Hexagonal Mg3Ir2PdIn3 from first principles

Mg3Ir2PdIn3 was derived from Mg3Ir2PtIn3 (P-62m) by replacing Pt by Pd.

Method
r2SCAN: meta-GGA DFT (our DFT code), gave the structure
HSE06: hybrid DFT (our DFT code), relaxed for itself
PBEsol: plane-wave DFT (our DFT code), relaxed for itself
SevenNet-l3i5: machine-learned potential, relaxed for itself

Computing times, on virtual CPUs of a shared AMD EPYC server
Method | k-points | One run
r2SCAN (our DFT code) | 5×5×10 | 69 s on 1 CPU
r2SCAN (VASP) | 5×5×10 | not given
PBEsol (our DFT code) | 5×5×10 | 40 s on 1 CPU
r2SCAN+SOC (our DFT code) | 5×5×10 | 66 s on 2 CPUs
MS-PBEl (VASP) | 5×5×10 | not given
HSE06 (our DFT code) | 5×5×10 | 58 s on 6 CPUs
SevenNet-l3i5 | n/a | under 1 s on 1 CPU
One run is the wall time to compute the 9-atom cell from scratch, at fixed geometry with those k-points, plus any analysis of its bands, orbitals and charges, which differs between methods.

HSE06 tends to make a metal's bands too wide and its moments too large, so a GGA is often nearer to measurement. The density of states is a broadened average over interpolated bands, and can be 20% or more from the value at the Fermi level itself.

Structure
The crystal is hexagonal (P-62m). Its primitive cell in fractional coordinates:
a, b, c = 7.615, 7.615, 3.168 Å; α, β, γ = 90°, 90°, 120°
Mg 0 0.72 0
Mg 0.72 0 0
Mg 0.28 0.28 0
In 0 0.3818 0.5
In 0.3818 0 0.5
In 0.6182 0.6182 0.5
Ir 0.6667 0.3333 0
Ir 0.3333 0.6667 0
Pd 0 0 0.5

Stability
At 0 K, PBEsol finds an imaginary vibration in a supercell of 144 atoms, which may only come from too few k-points.

Properties
Property | r2SCAN | HSE06 | PBEsol | SevenNet-l3i5
Formation energy (eV/atom) | −0.358 | −0.412 | −0.304 | −0.361
Volume per atom (Å³) | 17.68 | 17.66 | 17.44 | 17.94
Bulk modulus (GPa) | n/a | n/a | 115 | 107
Density of states at E_F (states/eV per atom) | 0.39 | 0.33 | 0.42 | n/a
Shear modulus (GPa) | n/a | n/a | 44 | 30
Debye temperature from elasticity (K) | n/a | n/a | 277 | 231
Highest phonon at Γ (cm⁻¹) | n/a | n/a | 301 | 298

It has no band gap in r2SCAN. It has none in HSE06 either.